Computed properties of K6TaNbSe16 (C2)

K6TaNbSe16 was modelled from Li6TaNbO16 (C2; itself made from K3NbO8 by substitution) by replacing Li by K, then replacing O by Se.

Method
VASP relaxed the cell in PBE, with PBE PAW potentials (K_sv, Se, Nb_sv, Ta_pv), a 520 eV cutoff, Gaussian smearing of 0.02 eV. That geometry also served for the hybrid HSE06@PBE (GPAW). A copy was also relaxed with the machine-learned potential MACE-MPA-0.

Computing times, on virtual CPUs of a shared server
Method | k-points | One run
PBE (VASP) | 3×3×2 | not given
HSE06@PBE (GPAW) | 2×2×1 | 3.2 min on 8 CPUs
MACE-MPA-0 | n/a | under 1 s on 1 CPU
One run is the wall time to compute the 24-atom cell from scratch, at fixed geometry with those k-points, plus any analysis of its bands, orbitals and charges, which differs between methods.

The HSE06@PBE k-mesh misses a band edge, which was reached by a step of 0.12 eV along the PBE bands.

Structure
data_K6TaNbSe16
_symmetry_space_group_name_H-M 'C2'
_symmetry_Int_Tables_number 5
_cell_length_a 13.428
_cell_length_b 8.595
_cell_length_c 13.437
_cell_angle_alpha 90
_cell_angle_beta 100.46
_cell_angle_gamma 90
loop_
_atom_site_label
_atom_site_fract_x
_atom_site_fract_y
_atom_site_fract_z
K1 0.1236 0.0011 0.3759
K2 0.1262 0.4995 0.8738
K3 0.2492 0.5 0.2497
Se1 0.1174 0.2184 0.1014
Se2 0.1013 0.7809 0.1176
Se3 0.3828 0.2192 0.3979
Se4 0.1017 0.2812 0.617
Se5 0.3305 0.3568 0.0272
Se6 0.0274 0.6434 0.3301
Se7 0.1705 0.358 0.4733
Se8 0.0275 0.1416 0.8308
Nb1 0 0.5006 0.5
Ta1 0 0.9993 0

Properties
Method | Band gap (eV) | Formation energy (eV/atom) | Volume per atom (Å³) | Bulk modulus (GPa)
PBE | 0.50 | −0.709 | 31.77 | n/a
HSE06@PBE | 1.61 | n/a | n/a | n/a
MACE-MPA-0 | n/a | −0.725 | 31.59 | 15

In PBE the gap is indirect; the valence edge is mainly Se p.

Stability
At 0 K, MACE-MPA-0 finds no imaginary vibration at the zone centre.